Cu3ZnTe4 (P-43m)

The starting structure is a calculated one from the Alexandria database (agm002208036).

Our DFT code relaxed the cell in r2SCAN, with our DFT code's soft PAW datasets, plane waves to 500 eV, Gaussian smearing of 0.1 eV. A copy was also relaxed with the hybrid HSE06 (our DFT code), PBEsol (VASP) and the machine-learned potential SevenNet-l3i5.

Computing times, on virtual CPUs of a shared AMD EPYC server
Method | k-points | One run
r2SCAN (our DFT code) | 6×6×6 | 50 s on 1 CPU
r2SCAN (GPAW) | 6×6×6 | not given
PBEsol (VASP) | 6×6×6 | not given
r2SCAN+rVV10 (our DFT code) | 6×6×6 | 30 s on 1 CPU
MVS (VASP) | 6×6×6 | not given
HSE06 (our DFT code) | 5×5×5 | 45 s on 4 CPUs
SevenNet-l3i5 | n/a | under 1 s on 1 CPU
One run is the wall time to compute the 8-atom cell from scratch, at fixed geometry with those k-points, plus any analysis of its bands, orbitals and charges, which differs between methods.

HSE06 tends to make a metal's bands too wide and its moments too large, so a GGA is often nearer to measurement. The density of states is a broadened average over interpolated bands, and can be 20% or more from the value at the Fermi level itself.

The crystal is cubic (P-43m). Its primitive cell in POSCAR format:
Cu3ZnTe4
1.0
5.7726 0 0
0 5.7726 0
0 0 5.7726
Cu Zn Te
3 1 4
Direct
0 0.5 0.5
0.5 0 0.5
0.5 0.5 0
0.5 0.5 0.5
0.23 0.23 0.23
0.23 0.77 0.77
0.77 0.77 0.23
0.77 0.23 0.77

Property | Method and value
Formation energy (eV/atom) | r2SCAN gives −0.125, HSE06 gives −0.138, PBEsol gives −0.074, SevenNet-l3i5 gives −0.103
Volume per atom (Å³) | r2SCAN gives 24.04, HSE06 gives 24.00, PBEsol gives 22.60, SevenNet-l3i5 gives 24.28
Bulk modulus (GPa) | SevenNet-l3i5 gives 39
Density of states at E_F (states/eV per atom) | r2SCAN gives 0.57, HSE06 gives 0.38, PBEsol gives 0.55

It has no band gap in r2SCAN, and the states at the Fermi level are mainly Te p and Cu d. It has none in HSE06 either.

At 0 K, SevenNet-l3i5 finds a vibration that is very soft or unstable.